Relaxed structures: LaAlO3

Superlattices of LaAlO3 and LaScO3 were built with (001) interfaces. Each has n planes of Al and then n of Sc, and n was varied. Each stands free: its atoms and lattice relaxed, so the two kinds of layer share one in-plane lattice. The two pure crystals are given unstrained, in the same structure.

La2ScAlO6 (P4/mmm), 1 + 1 superlattice, unstable to distortion according to a learned potential, relaxed in r2SCAN (our DFT code):
{"group": "P4/mmm", "cell": {"a": 3.946, "c": 7.758}, "sites": [["Al", "1b", 0, 0, 0.5], ["La", "2h", 0.5, 0.5, 0.2586], ["O", "2e", 0, 0.5, 0.5], ["O", "2f", 0, 0.5, 0], ["O", "2g", 0, 0, 0.2661], ["Sc", "1a", 0, 0, 0]]}

La2ScAlO6 (P4/mmm), 1 + 1 superlattice, unstable to distortion according to a learned potential, relaxed in PBE (VASP):
{"group": "P4/mmm", "cell": {"a": 3.974, "c": 7.807}, "sites": [["Al", "1b", 0, 0, 0.5], ["La", "2h", 0.5, 0.5, 0.2588], ["O", "2e", 0, 0.5, 0.5], ["O", "2f", 0, 0.5, 0], ["O", "2g", 0, 0, 0.266], ["Sc", "1a", 0, 0, 0]]}

La2ScAlO6 (P4/mmm), 2 + 2 superlattice, unstable to distortion according to a learned potential, relaxed in r2SCAN (our DFT code):
{"group": "P4/mmm", "cell": {"a": 3.945, "c": 15.531}, "sites": [["Al", "2g", 0, 0, 0.3821], ["La", "1c", 0.5, 0.5, 0], ["La", "1d", 0.5, 0.5, 0.5], ["La", "2h", 0.5, 0.5, 0.2605], ["O", "1a", 0, 0, 0], ["O", "1b", 0, 0, 0.5], ["O", "2g", 0, 0, 0.2651], ["O", "4i", 0, 0.5, 0.1309], ["O", "4i", 0, 0.5, 0.3812], ["Sc", "2g", 0, 0, 0.1321]]}

La2ScAlO6 (P4/mmm), 2 + 2 superlattice, unstable to distortion according to a learned potential, relaxed in PBE (VASP):
{"group": "P4/mmm", "cell": {"a": 3.972, "c": 15.632}, "sites": [["Al", "2g", 0, 0, 0.3822], ["La", "1c", 0.5, 0.5, 0], ["La", "1d", 0.5, 0.5, 0.5], ["La", "2h", 0.5, 0.5, 0.2607], ["O", "1a", 0, 0, 0], ["O", "1b", 0, 0, 0.5], ["O", "2g", 0, 0, 0.2651], ["O", "4i", 0, 0.5, 0.131], ["O", "4i", 0, 0.5, 0.3813], ["Sc", "2g", 0, 0, 0.1321]]}

LaScO3 (Pm-3m), unstable to distortion according to a learned potential, relaxed in r2SCAN (our DFT code):
{"group": "Pm-3m", "cell": {"a": 4.048}, "sites": [["La", "1b", 0.5, 0.5, 0.5], ["O", "3d", 0, 0, 0.5], ["Sc", "1a", 0, 0, 0]]}
